Relaxed structures: NaIn2

One point defect at a time was put into NaIn2: Na vacancy; B interstitial. The perfect cell has 36 atoms. Its lattice was held, and the atoms relaxed.

NaIn2 (P6/mmm), relaxed in PBE (VASP):
{"group": "P6/mmm", "cell": {"a": 5.181, "c": 3.513}, "sites": [["In", "2d", "1/3", "2/3", 0.5], ["Na", "1a", 0, 0, 0]]}

A neutral Na vacancy in NaIn2 (P6/mmm), 36-atom cell, relaxed in PBE (VASP):
{"group": "P6/mmm", "cell": {"a": 10.362, "c": 10.538}, "sites": [["In", "2d", "1/3", "2/3", 0.5], ["In", "4h", "1/3", "2/3", 0.1909], ["In", "6m", 0.1658, 0.3315, 0.5], ["In", "12o", 0.1662, 0.3323, 0.156], ["Na", "2e", 0, 0, 0.3194], ["Na", "3f", 0, 0.5, 0], ["Na", "6i", 0, 0.5, 0.3335]]}

A neutral B interstitial in NaIn2 (P6/mmm), 36-atom cell, relaxed in PBE (VASP):
{"group": "Amm2", "cell": {"a": 10.538, "b": 17.947, "c": 10.362}, "sites": [["B", "2a", 0, 0, 0.2516], ["In", "4e", 0.5, 0.0834, 0.7505], ["In", "4e", 0.5, 0.0836, 0.2505], ["In", "4e", 0.5, 0.1665, 0.9998], ["In", "4e", 0.5, 0.1665, 0.5012], ["In", "8f", 0.1575, 0.0837, 0.7507], ["In", "8f", 0.1617, 0.0892, 0.2509], ["In", "8f", 0.1831, 0.1674, 0.9977], ["In", "8f", 0.1901, 0.167, 0.5039], ["Na", "2a", 0, 0, 0.5092], ["Na", "2a", 0, 0, 0.993], ["Na", "4c", 0.3332, 0, 0.0002], ["Na", "4c", 0.334, 0, 0.5008], ["Na", "4d", 0, 0.2468, 0.75], ["Na", "8f", 0.3363, 0.2495, 0.2508]]}
